Relaxed structures: CrSb3S8

One point defect at a time was put into CrSb3S8: S vacancy (next to 3 Sb); Cr-on-Sb antisite; F interstitial. The perfect cell has 24 atoms. Its lattice was held, and the atoms relaxed.

CrSb3S8 (R-3m), spin-polarized, relaxed in rVV10:
{"group": "R-3m", "cell": {"a": 7.395, "c": 17.467}, "sites": [["Cr", "3a", 0, 0, 0], ["S", "6c", 0, 0, 0.2425], ["S", "18h", 0.0285, 0.5143, 0.7474], ["Sb", "9e", 0, 0.5, 0]]}

A neutral S vacancy (next to 3 Sb) in CrSb3S8 (R-3m), 24-atom cell, spin-polarized, relaxed in rVV10:
{"group": "R3m", "cell": {"a": 7.395, "c": 34.935}, "sites": [["Cr", "3a", 0, 0, 0.4993], ["Cr", "3a", 0, 0, 0.9992], ["S", "3a", 0, 0, 0.1277], ["S", "3a", 0, 0, 0.3777], ["S", "3a", 0, 0, 0.6208], ["S", "9b", 0.0311, 0.5156, 0.6252], ["S", "9b", 0.0327, 0.5164, 0.1254], ["S", "9b", 0.1812, 0.3624, 0.7061], ["S", "9b", 0.1827, 0.3653, 0.2076], ["Sb", "9b", 0.0106, 0.5053, 0.5022], ["Sb", "9b", 0.1668, 0.3335, 0.3323]]}

A neutral Cr-on-Sb antisite in CrSb3S8 (R-3m), 24-atom cell, spin-polarized, relaxed in rVV10:
{"group": "C2/m", "cell": {"a": 12.808, "b": 7.395, "c": 12.403, "beta": 110.13}, "sites": [["Cr", "2a", 0, 0, 0], ["Cr", "2c", 0, 0, 0.5], ["Cr", "2d", 0, 0.5, 0.5], ["S", "4i", 0.1122, 0, 0.8796], ["S", "4i", 0.1138, 0, 0.3783], ["S", "4i", 0.114, 0.5, 0.3779], ["S", "4i", 0.1213, 0.5, 0.8637], ["S", "8j", 0.1133, 0.25, 0.6127], ["S", "8j", 0.1164, 0.2284, 0.1207], ["Sb", "2b", 0, 0.5, 0], ["Sb", "4e", 0.25, 0.25, 0], ["Sb", "4f", 0.25, 0.25, 0.5]]}

A neutral F interstitial in CrSb3S8 (R-3m), 24-atom cell, spin-polarized, relaxed in rVV10:
25
Lattice="3.6974 -6.404 0 3.6974 6.404 0 0 4.2693 11.6449" pbc="T T T"
Sb 2.124 -3.376 0.243
Sb 3.97 -0.178 0.243
Cr 0.154 -0.107 0.341
S 4.08 -4.537 1.42
S 5.953 -1.291 1.42
S 1.899 -1.114 1.641
S 3.92 1.988 1.599
S 3.468 6.518 4.236
S 3.471 0.278 4.391
S 1.747 3.243 4.389
S 5.177 3.233 4.391
Cr 3.464 2.252 5.745
Sb 5.327 -0.959 5.818
Sb 7.176 2.244 5.818
Sb 5.326 5.446 5.82
S 5.093 1.311 7.136
S 1.814 1.285 7.187
S 3.476 4.164 7.187
S 3.475 -2.024 7.405
F 3.184 6.683 9.021
S 3.886 2.008 9.994
S 1.764 4.737 10.367
S 4.159 8.885 10.367
S 5.909 5.11 10.457
Sb 2.246 7.224 10.779
